Relaxed structures: In2B3N5

Hydrostatic pressure was applied to In2B3N5. The atoms and the lattice relaxed at each pressure.

In2B3N5 (I-4m2), unstable to distortion according to a learned potential, relaxed in LAK (VASP):
{"group": "I-4m2", "cell": {"a": 2.875, "c": 22.525}, "sites": [["B", "2b", 0, 0, 0.5], ["B", "4e", 0, 0, 0.077], ["In", "4e", 0, 0, 0.3173], ["N", "2d", 0, 0.5, 0.75], ["N", "4f", 0, 0.5, 0.1132], ["N", "4f", 0, 0.5, 0.5382]]}

In2B3N5 (I-4m2), at 2 GPa, relaxed in r2SCAN (VASP):
{"group": "I-4m2", "cell": {"a": 2.845, "c": 22.296}, "sites": [["B", "2b", 0, 0, 0.5], ["B", "4e", 0, 0, 0.0771], ["In", "4e", 0, 0, 0.3173], ["N", "2d", 0, 0.5, 0.75], ["N", "4f", 0, 0.5, 0.1132], ["N", "4f", 0, 0.5, 0.5382]]}

In2B3N5 (I-4m2), at 2 GPa, relaxed in PBEsol (Quantum ESPRESSO):
{"group": "I-4m2", "cell": {"a": 2.829, "c": 22.229}, "sites": [["B", "2a", 0, 0, 0], ["B", "4e", 0, 0, 0.4228], ["In", "4e", 0, 0, 0.1827], ["N", "2c", 0, 0.5, 0.25], ["N", "4f", 0, 0.5, 0.0382], ["N", "4f", 0, 0.5, 0.6131]]}

In2B3N5 (I-4m2), at 2 GPa, relaxed in LAK (VASP):
{"group": "I-4m2", "cell": {"a": 2.866, "c": 22.48}, "sites": [["B", "2a", 0, 0, 0], ["B", "4e", 0, 0, 0.423], ["In", "4e", 0, 0, 0.1827], ["N", "2c", 0, 0.5, 0.25], ["N", "4f", 0, 0.5, 0.0381], ["N", "4f", 0, 0.5, 0.6132]]}

In2B3N5 (I-4m2), at 4 GPa, relaxed in r2SCAN (VASP):
{"group": "I-4m2", "cell": {"a": 2.836, "c": 22.253}, "sites": [["B", "2a", 0, 0, 0], ["B", "4e", 0, 0, 0.4229], ["In", "4e", 0, 0, 0.1827], ["N", "2c", 0, 0.5, 0.25], ["N", "4f", 0, 0.5, 0.0382], ["N", "4f", 0, 0.5, 0.6132]]}

In2B3N5 (I-4m2), at 4 GPa, relaxed in PBEsol (Quantum ESPRESSO):
{"group": "I-4m2", "cell": {"a": 2.821, "c": 22.185}, "sites": [["B", "2b", 0, 0, 0.5], ["B", "4e", 0, 0, 0.0771], ["In", "4e", 0, 0, 0.3173], ["N", "2d", 0, 0.5, 0.75], ["N", "4f", 0, 0.5, 0.113], ["N", "4f", 0, 0.5, 0.5382]]}

In2B3N5 (I-4m2), at 4 GPa, relaxed in LAK (VASP):
{"group": "I-4m2", "cell": {"a": 2.857, "c": 22.437}, "sites": [["B", "2a", 0, 0, 0], ["B", "4e", 0, 0, 0.423], ["In", "4e", 0, 0, 0.1827], ["N", "2c", 0, 0.5, 0.25], ["N", "4f", 0, 0.5, 0.0381], ["N", "4f", 0, 0.5, 0.6131]]}

In2B3N5 (I-4m2), at 8 GPa, relaxed in r2SCAN (VASP):
{"group": "I-4m2", "cell": {"a": 2.821, "c": 22.171}, "sites": [["B", "2a", 0, 0, 0], ["B", "4e", 0, 0, 0.423], ["In", "4e", 0, 0, 0.1826], ["N", "2c", 0, 0.5, 0.25], ["N", "4f", 0, 0.5, 0.0381], ["N", "4f", 0, 0.5, 0.613]]}

In2B3N5 (I-4m2), at 8 GPa, relaxed in PBEsol (Quantum ESPRESSO):
{"group": "I-4m2", "cell": {"a": 2.806, "c": 22.102}, "sites": [["B", "2a", 0, 0, 0], ["B", "4e", 0, 0, 0.4229], ["In", "4e", 0, 0, 0.1826], ["N", "2c", 0, 0.5, 0.25], ["N", "4f", 0, 0.5, 0.0381], ["N", "4f", 0, 0.5, 0.6129]]}

In2B3N5 (I-4m2), at 8 GPa, relaxed in LAK (VASP):
{"group": "I-4m2", "cell": {"a": 2.841, "c": 22.352}, "sites": [["B", "2a", 0, 0, 0], ["B", "4e", 0, 0, 0.4231], ["In", "4e", 0, 0, 0.1826], ["N", "2c", 0, 0.5, 0.25], ["N", "4f", 0, 0.5, 0.0381], ["N", "4f", 0, 0.5, 0.613]]}
